Relaxed structures: YScIn2N4

The Sc and In atoms of YScIn2N4 were arranged in different patterns on the sites that they share. All patterns used one cell of 16 atoms with 6 of these sites, and the atoms and the lattice relaxed.

YScIn2N4 (Cm), relaxed in PBE (VASP):
{"group": "Cm", "cell": {"a": 11.06, "b": 3.348, "c": 5.743, "beta": 99.24}, "sites": [["In", "2a", 0.2527, 0, 0.2491], ["In", "2a", 0.4989, 0.5, 0.5046], ["N", "2a", 0.1268, 0.5, 0.3869], ["N", "2a", 0.1312, 0, 0.8684], ["N", "2a", 0.369, 0, 0.628], ["N", "2a", 0.3722, 0.5, 0.1193], ["Sc", "2a", 0.2476, 0.5, 0.7397], ["Y", "2a", 0.0016, 0.5, 0.004]]}
